Relaxed structures: TaWMo2

Films of TaWMo2 were cut with (010) or (100) faces. Each has the bulk's composition, and bare surfaces. Indices refer to the conventional cell of the ordered crystal (Immm). The in-plane lattice was held at the bulk's, and all atoms relaxed.

TaWMo2 (Immm), relaxed in r2SCAN:
{"group": "Immm", "cell": {"a": 3.188, "b": 4.524, "c": 8.992}, "sites": [["Mo", "4j", 0, 0.5, 0.2468], ["Ta", "2a", 0, 0, 0], ["W", "2c", 0, 0, 0.5]]}

TaWMo2 (Immm), relaxed in PBEsol:
{"group": "Immm", "cell": {"a": 3.169, "b": 4.499, "c": 8.935}, "sites": [["Mo", "4j", 0, 0.5, 0.2472], ["Ta", "2a", 0, 0, 0], ["W", "2c", 0, 0, 0.5]]}

TaWMo2 (Immm), relaxed in r2SCAN+SOC:
{"group": "Immm", "cell": {"a": 3.188, "b": 4.526, "c": 8.991}, "sites": [["Mo", "4j", 0, 0.5, 0.2469], ["Ta", "2a", 0, 0, 0], ["W", "2c", 0, 0, 0.5]]}

The (010) surface of TaWMo2 (Immm), 11.2 Å film, relaxed in r2SCAN:
20
Lattice="8.9917 0 0 0 3.1882 0 0 0 21.9978" pbc="T T F"
W 0 1.594 6.543
Ta 4.496 1.594 6.464
Mo 2.196 0 6.587
Mo 6.796 0 6.587
W 4.496 0 8.716
Mo 2.28 1.594 8.725
Mo 6.711 1.594 8.725
Ta 0 0 8.758
Mo 2.226 0 10.999
Mo 6.765 0 10.999
W 0 1.594 10.999
Ta 4.496 1.594 10.999
Ta 0 0 13.24
W 4.496 0 13.281
Mo 2.28 1.594 13.272
Mo 6.711 1.594 13.272
Mo 2.196 0 15.411
Mo 6.796 0 15.411
W 0 1.594 15.455
Ta 4.496 1.594 15.534

The (010) surface of TaWMo2 (Immm), 11.2 Å film, relaxed in PBEsol:
20
Lattice="8.9352 0 0 0 3.1688 0 0 0 21.9978" pbc="T T F"
Ta 4.468 1.584 6.489
Mo 2.186 0 6.617
Mo 6.749 0 6.617
W 0 1.584 6.568
W 4.468 0 8.73
Mo 2.264 1.584 8.738
Mo 6.671 1.584 8.738
Ta 0 0 8.771
Mo 2.216 0 10.999
Mo 6.719 0 10.999
W 0 1.584 10.999
Ta 4.468 1.584 10.999
Ta 0 0 13.227
W 4.468 0 13.268
Mo 2.264 1.584 13.26
Mo 6.671 1.584 13.26
Mo 2.186 0 15.381
Mo 6.749 0 15.381
W 0 1.584 15.43
Ta 4.468 1.584 15.509

The (010) surface of TaWMo2 (Immm), 11.2 Å film, relaxed in r2SCAN+SOC:
20
Lattice="8.9906 0 0 0 3.1879 0 0 0 21.9978" pbc="T T F"
W 0 1.594 6.542
Ta 4.495 1.594 6.462
Mo 2.198 0 6.583
Mo 6.792 0 6.583
W 4.495 0 8.716
Mo 2.28 1.594 8.724
Mo 6.71 1.594 8.724
Ta 0 0 8.756
Mo 2.226 0 10.999
Mo 6.765 0 10.999
W 0 1.594 10.999
Ta 4.495 1.594 10.999
Ta 0 0 13.242
W 4.495 0 13.282
Mo 2.28 1.594 13.273
Mo 6.71 1.594 13.273
Mo 2.198 0 15.414
Mo 6.792 0 15.414
W 0 1.594 15.456
Ta 4.495 1.594 15.536

The (100) surface of TaWMo2 (Immm), 11.1 Å film, relaxed in r2SCAN:
28
Lattice="8.9917 0 0 0 4.5239 0 0 0 22.5065" pbc="T T F"
Ta 4.496 2.262 6.431
Mo 2.625 0 6.551
Mo 6.366 0 6.551
W 0 2.262 6.649
Ta 0 0 8.012
Mo 2.204 2.262 8.015
Mo 6.787 2.262 8.015
W 4.496 0 8.138
Mo 2.259 0 9.668
Mo 6.733 0 9.668
W 0 2.262 9.677
Ta 4.496 2.262 9.679
Ta 0 0 11.253
W 4.496 0 11.253
Mo 2.211 2.262 11.253
Mo 6.781 2.262 11.253
Mo 2.259 0 12.839
Mo 6.733 0 12.839
W 0 2.262 12.83
Ta 4.496 2.262 12.828
W 4.496 0 14.369
Ta 0 0 14.494
Mo 2.204 2.262 14.492
Mo 6.787 2.262 14.492
W 0 2.262 15.857
Mo 2.625 0 15.955
Mo 6.366 0 15.955
Ta 4.496 2.262 16.075

The (100) surface of TaWMo2 (Immm), 11.1 Å film, relaxed in PBEsol:
28
Lattice="8.9352 0 0 0 4.499 0 0 0 22.5065" pbc="T T F"
Ta 4.468 2.25 6.473
Mo 2.552 0 6.606
Mo 6.383 0 6.606
W 0 2.25 6.675
Ta 0 0 8.032
Mo 2.193 2.25 8.04
Mo 6.742 2.25 8.04
W 4.468 0 8.145
Mo 2.243 0 9.677
Mo 6.692 0 9.677
W 0 2.25 9.685
Ta 4.468 2.25 9.684
Ta 0 0 11.253
W 4.468 0 11.253
Mo 2.203 2.25 11.253
Mo 6.733 2.25 11.253
Mo 2.243 0 12.829
Mo 6.692 0 12.829
W 0 2.25 12.822
Ta 4.468 2.25 12.823
W 4.468 0 14.361
Ta 0 0 14.475
Mo 2.193 2.25 14.467
Mo 6.742 2.25 14.467
W 0 2.25 15.832
Mo 2.552 0 15.9
Mo 6.383 0 15.9
Ta 4.468 2.25 16.033

The (100) surface of TaWMo2 (Immm), 11.1 Å film, relaxed in r2SCAN+SOC:
28
Lattice="8.9906 0 0 0 4.5258 0 0 0 22.5065" pbc="T T F"
Ta 4.495 2.263 6.438
Mo 2.607 0 6.56
Mo 6.383 0 6.56
W 0 2.263 6.65
Ta 0 0 8.016
Mo 2.208 2.263 8.016
Mo 6.783 2.263 8.016
W 4.495 0 8.133
Mo 2.26 0 9.669
Mo 6.731 0 9.669
W 0 2.263 9.673
Ta 4.495 2.263 9.677
Ta 0 0 11.253
W 4.495 0 11.253
Mo 2.211 2.263 11.253
Mo 6.779 2.263 11.253
Mo 2.26 0 12.838
Mo 6.731 0 12.838
W 0 2.263 12.833
Ta 4.495 2.263 12.83
W 4.495 0 14.373
Ta 0 0 14.491
Mo 2.208 2.263 14.491
Mo 6.783 2.263 14.491
Mo 2.607 0 15.946
Mo 6.383 0 15.946
W 0 2.263 15.856
Ta 4.495 2.263 16.069
